Crystal record: HfPt3Te8 (C2/m)

This crystal was derived from HfPt3Se8 (C2/m; itself made from PtSe2 by substitution) by replacing Se by Te.

The geometry is from PBE+D3(BJ) (420 eV cutoff) under symmetry constraints. Values from r2SCAN+rVV10 follow a separate relaxation.

Computing times, on virtual CPUs of a shared Intel Xeon (Granite Rapids) server
Method | k-points | One run
PBE+D3(BJ) | 5×5×5 | 3.8 min on 1 CPU
r2SCAN+rVV10 | 5×5×5 | 2.6 min on 2 CPUs
HSE06 | 3×3×3 | 3.3 min on 4 CPUs
One run is the wall time to compute the 12-atom cell from scratch, at fixed geometry with those k-points, plus any analysis of its bands, orbitals and charges, which differs between methods.

A machine-learned potential finds that this structure, once disturbed, distorts and gains at least 8 meV per atom. The density of states is a broadened average over interpolated bands, and can be 20% or more from the value at the Fermi level itself.

Formation energy (eV/atom): PBE+D3(BJ) gives −0.385
Volume per atom (Å³): PBE+D3(BJ) gives 25.88, r2SCAN+rVV10 gives 27.95
Bulk modulus (GPa): PBE+D3(BJ) gives 54, r2SCAN+rVV10 gives 31
Density of states within 0.4 eV of E_F (states/eV per atom): PBE+D3(BJ) gives 0.41, r2SCAN+rVV10 gives 0.31
Shear modulus (GPa): PBE+D3(BJ) gives 23, r2SCAN+rVV10 gives 16

It has no band gap in PBE+D3(BJ), and the states at the Fermi level are mainly Te p and Pt d.

At 0 K, PBE+D3(BJ) finds it unstable, with imaginary vibration at the zone centre (down to 50i cm⁻¹).

The crystal is monoclinic (C2/m). Its primitive cell in extended XYZ format, in Å:
12
Lattice="5.5401 -4.0347 0.0081 5.5401 4.0347 0.0081 0.0062 0 6.9474" pbc="T T T"
Te 4.005 1.941 1.201
Te 1.492 0 2.449
Te 4.005 -1.941 1.201
Te 6.918 0 2.312
Te 9.595 0 4.515
Te 7.081 -1.941 5.763
Te 4.169 0 4.651
Te 7.081 1.941 5.763
Hf 0 0 0
Pt 5.54 0 0.008
Pt 5.543 -2.01 3.482
Pt 5.543 2.01 3.482